Relaxed structures: Mo2RhPt

Biaxial strain was applied to Mo2RhPt in the (100) plane. Positive strain is tensile. Indices refer to the conventional cell of the ordered crystal (Pmm2). On the hexagonal axes of the simpler crystal in which Rh and Pt aren't told apart, (100) is of the type {11-20}. The atoms and the rest of the lattice relaxed, so that the only stress is the imposed one.

Mo2RhPt (Pmm2), relaxed in PBEsol (GPAW):
{"group": "Pmm2", "cell": {"a": 2.771, "b": 4.422, "c": 4.782}, "sites": [["Mo", "1b", 0, 0.5, 0.3357], ["Mo", "1d", 0.5, 0.5, 0.8304], ["Pt", "1c", 0.5, 0, 0.167], ["Rh", "1a", 0, 0, 0.667]]}

Mo2RhPt (Pmm2), -1.6% biaxial strain in the (100) plane, relaxed in PBEsol (GPAW):
{"group": "Pmm2", "cell": {"a": 2.832, "b": 4.351, "c": 4.705}, "sites": [["Mo", "1b", 0, 0.5, 0.3335], ["Mo", "1d", 0.5, 0.5, 0.8282], ["Pt", "1c", 0.5, 0, 0.169], ["Rh", "1a", 0, 0, 0.6693]]}

Mo2RhPt (Pmm2), -0.8% biaxial strain in the (100) plane, relaxed in PBEsol (GPAW):
{"group": "Pmm2", "cell": {"a": 2.8, "b": 4.386, "c": 4.743}, "sites": [["Mo", "1b", 0, 0.5, 0.3346], ["Mo", "1d", 0.5, 0.5, 0.8294], ["Pt", "1c", 0.5, 0, 0.1679], ["Rh", "1a", 0, 0, 0.6681]]}

Mo2RhPt (Pmm2), +0.8% biaxial strain in the (100) plane, relaxed in PBEsol (GPAW):
{"group": "Pmm2", "cell": {"a": 2.747, "b": 4.457, "c": 4.819}, "sites": [["Mo", "1b", 0, 0.5, 0.3366], ["Mo", "1d", 0.5, 0.5, 0.8314], ["Pt", "1c", 0.5, 0, 0.1661], ["Rh", "1a", 0, 0, 0.666]]}

Mo2RhPt (Pmm2), +1.6% biaxial strain in the (100) plane, relaxed in PBEsol (GPAW):
{"group": "Pmm2", "cell": {"a": 2.724, "b": 4.493, "c": 4.858}, "sites": [["Mo", "1b", 0, 0.5, 0.3376], ["Mo", "1d", 0.5, 0.5, 0.8324], ["Pt", "1c", 0.5, 0, 0.165], ["Rh", "1a", 0, 0, 0.665]]}

Mo2RhPt (Pmm2), +1.6% biaxial strain in the (100) plane, other dimensions held, relaxed in PBEsol (GPAW):
{"group": "Pmm2", "cell": {"a": 2.772, "b": 4.493, "c": 4.858}, "sites": [["Mo", "1b", 0, 0.5, 0.3365], ["Mo", "1d", 0.5, 0.5, 0.8313], ["Pt", "1c", 0.5, 0, 0.1662], ["Rh", "1a", 0, 0, 0.6661]]}
